Relaxed structures: YIrInGa4

In YIrInGa4, every Y atom was replaced by La, Nd or Dy. Each began in the structure of YIrInGa4, and the atoms and the lattice relaxed within its symmetry.

YIrInGa4 (P4/mmm), relaxed in PBEsol (VASP):
{"group": "P4/mmm", "cell": {"a": 4.377, "c": 6.809}, "sites": [["Ga", "4i", 0, 0.5, 0.3067], ["In", "1c", 0.5, 0.5, 0], ["Ir", "1b", 0, 0, 0.5], ["Y", "1a", 0, 0, 0]]}
